Relaxed structures: CoNi2CuAl4

One point defect at a time was put into CoNi2CuAl4: Al-on-Co antisite; Ni vacancy (site 1 of 2); Cu vacancy. The perfect cell has 32 atoms. Its lattice was held, and the atoms relaxed.

A neutral Al-on-Co antisite in CoNi2CuAl4 (P4mm), 32-atom cell, spin-polarized, relaxed in PBEsol:
{"group": "I4mm", "cell": {"a": 5.749, "c": 23.01}, "sites": [["Al", "2a", 0, 0, 0.1207], ["Al", "8c", 0.2378, 0.2378, 0.5592], ["Al", "8c", 0.2406, 0.2406, 0.6851], ["Al", "8c", 0.2468, 0.2468, 0.9383], ["Al", "8c", 0.2484, 0.2484, 0.3171], ["Co", "2a", 0, 0, 0.6233], ["Co", "4b", 0, 0.5, 0.1239], ["Cu", "2a", 0, 0, 0.2491], ["Cu", "2a", 0, 0, 0.7544], ["Cu", "4b", 0, 0.5, 0.25], ["Ni", "2a", 0, 0, 0.0038], ["Ni", "2a", 0, 0, 0.3767], ["Ni", "2a", 0, 0, 0.4952], ["Ni", "2a", 0, 0, 0.876], ["Ni", "4b", 0, 0.5, 0.3773], ["Ni", "4b", 0, 0.5, 0.4997]]}

A neutral Al-on-Co antisite in CoNi2CuAl4 (P4mm), 32-atom cell, spin-polarized, relaxed in r2SCAN (doubtful):
{"group": "I4mm", "cell": {"a": 5.765, "c": 23.001}, "sites": [["Al", "2a", 0, 0, 0.1206], ["Al", "8c", 0.2382, 0.2382, 0.5593], ["Al", "8c", 0.2414, 0.2414, 0.6851], ["Al", "8c", 0.247, 0.247, 0.9382], ["Al", "8c", 0.2487, 0.2487, 0.3173], ["Co", "2a", 0, 0, 0.6235], ["Co", "4b", 0, 0.5, 0.1237], ["Cu", "2a", 0, 0, 0.2493], ["Cu", "2a", 0, 0, 0.7536], ["Cu", "4b", 0, 0.5, 0.25], ["Ni", "2a", 0, 0, 0.0036], ["Ni", "2a", 0, 0, 0.3769], ["Ni", "2a", 0, 0, 0.4957], ["Ni", "2a", 0, 0, 0.8762], ["Ni", "4b", 0, 0.5, 0.3774], ["Ni", "4b", 0, 0.5, 0.4997]]}

A neutral Ni vacancy (site 1 of 2) in CoNi2CuAl4 (P4mm), 32-atom cell, spin-polarized, relaxed in PBEsol:
{"group": "I4mm", "cell": {"a": 5.749, "c": 23.01}, "sites": [["Al", "8c", 0.2432, 0.2432, 0.9404], ["Al", "8c", 0.2433, 0.2433, 0.0611], ["Al", "8c", 0.2467, 0.2467, 0.3168], ["Al", "8c", 0.2473, 0.2473, 0.6816], ["Co", "2a", 0, 0, 0.1264], ["Co", "2a", 0, 0, 0.6211], ["Co", "4b", 0, 0.5, 0.1212], ["Cu", "2a", 0, 0, 0.2472], ["Cu", "2a", 0, 0, 0.7515], ["Cu", "4b", 0, 0.5, 0.2488], ["Ni", "2a", 0, 0, 0.3801], ["Ni", "2a", 0, 0, 0.5003], ["Ni", "2a", 0, 0, 0.8736], ["Ni", "4b", 0, 0.5, 0.0003], ["Ni", "4b", 0, 0.5, 0.3796]]}

A neutral Ni vacancy (site 1 of 2) in CoNi2CuAl4 (P4mm), 32-atom cell, spin-polarized, relaxed in r2SCAN (doubtful):
{"group": "I4mm", "cell": {"a": 5.765, "c": 23.001}, "sites": [["Al", "8c", 0.2438, 0.2438, 0.0615], ["Al", "8c", 0.244, 0.244, 0.9402], ["Al", "8c", 0.2472, 0.2472, 0.3168], ["Al", "8c", 0.2479, 0.2479, 0.6814], ["Co", "2a", 0, 0, 0.1261], ["Co", "2a", 0, 0, 0.6215], ["Co", "4b", 0, 0.5, 0.1214], ["Cu", "2a", 0, 0, 0.2475], ["Cu", "2a", 0, 0, 0.7509], ["Cu", "4b", 0, 0.5, 0.2485], ["Ni", "2a", 0, 0, 0.3797], ["Ni", "2a", 0, 0, 0.5003], ["Ni", "2a", 0, 0, 0.8737], ["Ni", "4b", 0, 0.5, 0.0003], ["Ni", "4b", 0, 0.5, 0.3797]]}

A neutral Cu vacancy in CoNi2CuAl4 (P4mm), 32-atom cell, spin-polarized, relaxed in PBEsol:
{"group": "I4mm", "cell": {"a": 5.749, "c": 23.01}, "sites": [["Al", "8c", 0.2431, 0.2431, 0.1844], ["Al", "8c", 0.2434, 0.2434, 0.3141], ["Al", "8c", 0.2479, 0.2479, 0.9383], ["Al", "8c", 0.2479, 0.2479, 0.5633], ["Co", "2a", 0, 0, 0.1214], ["Co", "2a", 0, 0, 0.6256], ["Co", "4b", 0, 0.5, 0.125], ["Cu", "2a", 0, 0, 0.7488], ["Cu", "4b", 0, 0.5, 0.2492], ["Ni", "2a", 0, 0, 0.0013], ["Ni", "2a", 0, 0, 0.3789], ["Ni", "2a", 0, 0, 0.4993], ["Ni", "2a", 0, 0, 0.8745], ["Ni", "4b", 0, 0.5, 0.0006], ["Ni", "4b", 0, 0.5, 0.3758]]}

A neutral Cu vacancy in CoNi2CuAl4 (P4mm), 32-atom cell, spin-polarized, relaxed in r2SCAN (doubtful):
{"group": "I4mm", "cell": {"a": 5.765, "c": 23.001}, "sites": [["Al", "8c", 0.2433, 0.2433, 0.184], ["Al", "8c", 0.244, 0.244, 0.3143], ["Al", "8c", 0.2481, 0.2481, 0.9383], ["Al", "8c", 0.2482, 0.2482, 0.5636], ["Co", "2a", 0, 0, 0.1214], ["Co", "2a", 0, 0, 0.6253], ["Co", "4b", 0, 0.5, 0.1248], ["Cu", "2a", 0, 0, 0.7485], ["Cu", "4b", 0, 0.5, 0.2492], ["Ni", "2a", 0, 0, 0.0011], ["Ni", "2a", 0, 0, 0.3789], ["Ni", "2a", 0, 0, 0.4995], ["Ni", "2a", 0, 0, 0.875], ["Ni", "4b", 0, 0.5, 0.0005], ["Ni", "4b", 0, 0.5, 0.3758]]}
